Crystal record: Hf2ZrTi3C2N4 (Amm2)

This crystal was derived from HfZr2CN2 (I4mm; itself made from ZrN by substitution) by replacing 75% of the Zr by Ti in an ordered pattern.

How was it computed?
PBE: plane-wave DFT (VASP), gave the structure
PET-OMat-S: machine-learned potential, relaxed for itself

Computing times, on virtual CPUs of a shared server
Method | k-points | One run
PBE (VASP) | 7×7×7 | 4 min on 2 CPUs
revTPSS (VASP) | 7×7×7 | 5.6 min on 4 CPUs
PET-OMat-S | n/a | under 1 s on 1 CPU
One run is the wall time to compute the 12-atom cell from scratch, at fixed geometry with those k-points, plus any analysis of its bands, orbitals and charges, which differs between methods.

The density of states is a broadened average over interpolated bands, and can be 20% or more from the value at the Fermi level itself. The formation energy's elemental references include diamond-cubic C. A review of the runs doubts the density of states, as the k-mesh, or the interpolation on it, may be too coarse.

Where are the atoms?
The crystal is orthorhombic (Amm2). Its primitive cell in fractional coordinates:
a, b, c = 4.456, 4.455, 7.063 Å; α, β, γ = 90°, 108.39°, 90°
C 0.4962 0.5 0.9925
C 0.9967 0 0.9934
N 0.8309 0.5 0.6619
N 0.3346 0 0.6693
N 0.6708 0 0.3416
N 0.172 0.5 0.3441
Ti 0.8387 0 0.6774
Ti 0.338 0.5 0.6759
Ti 0.492 0 0.9839
Zr 0.9951 0.5 0.9901
Hf 0.667 0.5 0.334
Hf 0.168 0 0.336

What is known of its stability?
At 0 K, PET-OMat-S finds no imaginary vibration in a supercell of 48 atoms. Its PBE energy of mixing from HfZr2CN2 and HfTi2CN2 in the I4mm structure is +36 meV/atom.

What does the calculation predict?
Formation energy (eV/atom): PBE gives −1.467, PET-OMat-S gives −1.497
Volume per atom (Å³): PBE gives 11.09, PET-OMat-S gives 11.09
Bulk modulus (GPa): PET-OMat-S gives 245
Density of states within 0.4 eV of E_F (states/eV per atom): PBE gives 0.32

It has no band gap in PBE.